Relaxed structures: Pt8GeSi7

A uniaxial stress strained Pt8GeSi7 along [001]. Positive strain is tensile. Indices refer to the conventional cell of the ordered crystal (Pm). The atoms and the rest of the lattice relaxed, so that the only stress is the imposed one.

Pt8GeSi7 (Pm), relaxed in PBEsol (VASP):
{"group": "Pm", "cell": {"a": 5.937, "b": 3.615, "c": 11.226, "beta": 90.1}, "sites": [["Ge", "1b", 0.4102, 0.5, 0.9097], ["Pt", "1a", 0.1803, 0, 0.0051], ["Pt", "1a", 0.1931, 0, 0.4962], ["Pt", "1a", 0.3062, 0, 0.7438], ["Pt", "1a", 0.3091, 0, 0.2501], ["Pt", "1b", 0.6927, 0.5, 0.252], ["Pt", "1b", 0.7014, 0.5, 0.7489], ["Pt", "1b", 0.8075, 0.5, 0.0041], ["Pt", "1b", 0.809, 0.5, 0.5002], ["Si", "1a", 0.5831, 0, 0.0907], ["Si", "1a", 0.5868, 0, 0.5879], ["Si", "1a", 0.9156, 0, 0.3387], ["Si", "1a", 0.9182, 0, 0.8405], ["Si", "1b", 0.0841, 0.5, 0.1621], ["Si", "1b", 0.0857, 0.5, 0.659], ["Si", "1b", 0.4171, 0.5, 0.4108]]}

Pt8GeSi7 (Pm), -1% uniaxial strain along [001], relaxed in PBEsol (VASP):
{"group": "Pm", "cell": {"a": 5.953, "b": 3.629, "c": 11.113, "beta": 90.08}, "sites": [["Ge", "1b", 0.41, 0.5, 0.9102], ["Pt", "1a", 0.1802, 0, 0.0049], ["Pt", "1a", 0.1927, 0, 0.4966], ["Pt", "1a", 0.3063, 0, 0.7445], ["Pt", "1a", 0.3094, 0, 0.2502], ["Pt", "1b", 0.6924, 0.5, 0.2518], ["Pt", "1b", 0.7008, 0.5, 0.7487], ["Pt", "1b", 0.8082, 0.5, 0.0035], ["Pt", "1b", 0.809, 0.5, 0.5], ["Si", "1a", 0.5843, 0, 0.0906], ["Si", "1a", 0.5872, 0, 0.588], ["Si", "1a", 0.9149, 0, 0.3386], ["Si", "1a", 0.9171, 0, 0.8401], ["Si", "1b", 0.0848, 0.5, 0.1622], ["Si", "1b", 0.0863, 0.5, 0.6592], ["Si", "1b", 0.4163, 0.5, 0.411]]}

Pt8GeSi7 (Pm), -2% uniaxial strain along [001], relaxed in PBEsol (VASP):
{"group": "Pm", "cell": {"a": 5.967, "b": 3.645, "c": 11.001, "beta": 90.07}, "sites": [["Ge", "1b", 0.4098, 0.5, 0.9107], ["Pt", "1a", 0.18, 0, 0.0046], ["Pt", "1a", 0.1923, 0, 0.497], ["Pt", "1a", 0.3063, 0, 0.7451], ["Pt", "1a", 0.3096, 0, 0.2503], ["Pt", "1b", 0.6921, 0.5, 0.2516], ["Pt", "1b", 0.7002, 0.5, 0.7484], ["Pt", "1b", 0.809, 0.5, 0.003], ["Pt", "1b", 0.8092, 0.5, 0.4997], ["Si", "1a", 0.5855, 0, 0.0905], ["Si", "1a", 0.5877, 0, 0.588], ["Si", "1a", 0.9142, 0, 0.3384], ["Si", "1a", 0.916, 0, 0.8397], ["Si", "1b", 0.0857, 0.5, 0.1622], ["Si", "1b", 0.087, 0.5, 0.6595], ["Si", "1b", 0.4153, 0.5, 0.4112]]}

Pt8GeSi7 (Pm), -3% uniaxial strain along [001], relaxed in PBEsol (VASP):
{"group": "Pm", "cell": {"a": 5.983, "b": 3.66, "c": 10.889, "beta": 90.05}, "sites": [["Ge", "1b", 0.4096, 0.5, 0.9113], ["Pt", "1a", 0.1798, 0, 0.0043], ["Pt", "1a", 0.192, 0, 0.4974], ["Pt", "1a", 0.3063, 0, 0.7456], ["Pt", "1a", 0.3098, 0, 0.2504], ["Pt", "1b", 0.6918, 0.5, 0.2513], ["Pt", "1b", 0.6997, 0.5, 0.7482], ["Pt", "1b", 0.8094, 0.5, 0.4994], ["Pt", "1b", 0.8096, 0.5, 0.0026], ["Si", "1a", 0.5866, 0, 0.0903], ["Si", "1a", 0.5883, 0, 0.588], ["Si", "1a", 0.9136, 0, 0.3383], ["Si", "1a", 0.915, 0, 0.8393], ["Si", "1b", 0.0864, 0.5, 0.1623], ["Si", "1b", 0.0875, 0.5, 0.6598], ["Si", "1b", 0.4146, 0.5, 0.4115]]}

Pt8GeSi7 (Pm), -3% uniaxial strain along [001], other dimensions held, relaxed in PBEsol (VASP):
{"group": "Pm", "cell": {"a": 5.937, "b": 3.615, "c": 10.889, "beta": 90.09}, "sites": [["Ge", "1b", 0.4106, 0.5, 0.9117], ["Pt", "1a", 0.1799, 0, 0.0055], ["Pt", "1a", 0.1911, 0, 0.4983], ["Pt", "1a", 0.3073, 0, 0.7464], ["Pt", "1a", 0.3105, 0, 0.2514], ["Pt", "1b", 0.6909, 0.5, 0.2503], ["Pt", "1b", 0.6984, 0.5, 0.7472], ["Pt", "1b", 0.8101, 0.5, 0.4985], ["Pt", "1b", 0.8104, 0.5, 0.0015], ["Si", "1a", 0.5854, 0, 0.0898], ["Si", "1a", 0.5872, 0, 0.5873], ["Si", "1a", 0.9145, 0, 0.3377], ["Si", "1a", 0.9162, 0, 0.8389], ["Si", "1b", 0.0851, 0.5, 0.1631], ["Si", "1b", 0.0866, 0.5, 0.6603], ["Si", "1b", 0.4156, 0.5, 0.412]]}
